Relaxed structures: Hf5Rh4Cu

One point defect at a time was put into Hf5Rh4Cu: Cu vacancy; Cu-on-Rh antisite (next to 1 Cu, 8 Hf and 5 Rh). The perfect cell has 40 atoms. Its lattice was held, and the atoms relaxed.

Hf5Rh4Cu (P4/mmm), relaxed in PBEsol:
{"group": "P4/mmm", "cell": {"a": 3.267, "c": 15.73}, "sites": [["Cu", "1d", 0.5, 0.5, 0.5], ["Hf", "1a", 0, 0, 0], ["Hf", "2g", 0, 0, 0.2011], ["Hf", "2g", 0, 0, 0.4012], ["Rh", "2h", 0.5, 0.5, 0.099], ["Rh", "2h", 0.5, 0.5, 0.2994]]}

A neutral Cu vacancy in Hf5Rh4Cu (P4/mmm), 40-atom cell, relaxed in r2SCAN:
{"group": "I4/mmm", "cell": {"a": 6.568, "c": 31.729}, "sites": [["Cu", "2a", 0, 0, 0], ["Cu", "4c", 0, 0.5, 0], ["Hf", "8f", 0.25, 0.25, 0.25], ["Hf", "16m", 0.2466, 0.2466, 0.4513], ["Hf", "16m", 0.2493, 0.2493, 0.1492], ["Rh", "4e", 0, 0, 0.098], ["Rh", "4e", 0, 0, 0.2006], ["Rh", "4e", 0, 0, 0.3002], ["Rh", "4e", 0, 0, 0.3992], ["Rh", "8g", 0, 0.5, 0.1009], ["Rh", "8g", 0, 0.5, 0.2006]]}

A neutral Cu vacancy in Hf5Rh4Cu (P4/mmm), 40-atom cell, relaxed in PBEsol:
{"group": "I4/mmm", "cell": {"a": 6.534, "c": 31.46}, "sites": [["Cu", "2a", 0, 0, 0], ["Cu", "4c", 0, 0.5, 0], ["Hf", "8f", 0.25, 0.25, 0.25], ["Hf", "16m", 0.2463, 0.2463, 0.4513], ["Hf", "16m", 0.2492, 0.2492, 0.1491], ["Rh", "4e", 0, 0, 0.0978], ["Rh", "4e", 0, 0, 0.2005], ["Rh", "4e", 0, 0, 0.3002], ["Rh", "4e", 0, 0, 0.3991], ["Rh", "8g", 0, 0.5, 0.1003], ["Rh", "8g", 0, 0.5, 0.2004]]}

A neutral Cu-on-Rh antisite (next to 1 Cu, 8 Hf and 5 Rh) in Hf5Rh4Cu (P4/mmm), 40-atom cell, relaxed in r2SCAN:
{"group": "I4mm", "cell": {"a": 6.568, "c": 31.729}, "sites": [["Cu", "2a", 0, 0, 0.002], ["Cu", "2a", 0, 0, 0.4043], ["Cu", "2a", 0, 0, 0.4965], ["Cu", "4b", 0, 0.5, 0.0004], ["Hf", "8c", 0.2479, 0.2479, 0.3507], ["Hf", "8c", 0.2483, 0.2483, 0.9504], ["Hf", "8c", 0.2488, 0.2488, 0.5493], ["Hf", "8c", 0.2498, 0.2498, 0.1495], ["Hf", "8c", 0.25, 0.25, 0.7501], ["Rh", "2a", 0, 0, 0.0997], ["Rh", "2a", 0, 0, 0.1999], ["Rh", "2a", 0, 0, 0.2996], ["Rh", "2a", 0, 0, 0.6008], ["Rh", "2a", 0, 0, 0.7007], ["Rh", "2a", 0, 0, 0.7996], ["Rh", "2a", 0, 0, 0.8988], ["Rh", "4b", 0, 0.5, 0.1006], ["Rh", "4b", 0, 0.5, 0.2004], ["Rh", "4b", 0, 0.5, 0.2991], ["Rh", "4b", 0, 0.5, 0.3988]]}

A neutral Cu-on-Rh antisite (next to 1 Cu, 8 Hf and 5 Rh) in Hf5Rh4Cu (P4/mmm), 40-atom cell, relaxed in PBEsol:
{"group": "I4mm", "cell": {"a": 6.534, "c": 31.46}, "sites": [["Cu", "2a", 0, 0, 0.0019], ["Cu", "2a", 0, 0, 0.4037], ["Cu", "2a", 0, 0, 0.497], ["Cu", "4b", 0, 0.5, 0.0003], ["Hf", "8c", 0.2482, 0.2482, 0.3507], ["Hf", "8c", 0.2483, 0.2483, 0.9504], ["Hf", "8c", 0.2488, 0.2488, 0.5493], ["Hf", "8c", 0.2498, 0.2498, 0.1494], ["Hf", "8c", 0.2499, 0.2499, 0.2501], ["Rh", "2a", 0, 0, 0.0995], ["Rh", "2a", 0, 0, 0.1998], ["Rh", "2a", 0, 0, 0.2997], ["Rh", "2a", 0, 0, 0.6005], ["Rh", "2a", 0, 0, 0.7006], ["Rh", "2a", 0, 0, 0.7996], ["Rh", "2a", 0, 0, 0.8989], ["Rh", "4b", 0, 0.5, 0.1003], ["Rh", "4b", 0, 0.5, 0.2003], ["Rh", "4b", 0, 0.5, 0.2993], ["Rh", "4b", 0, 0.5, 0.3992]]}
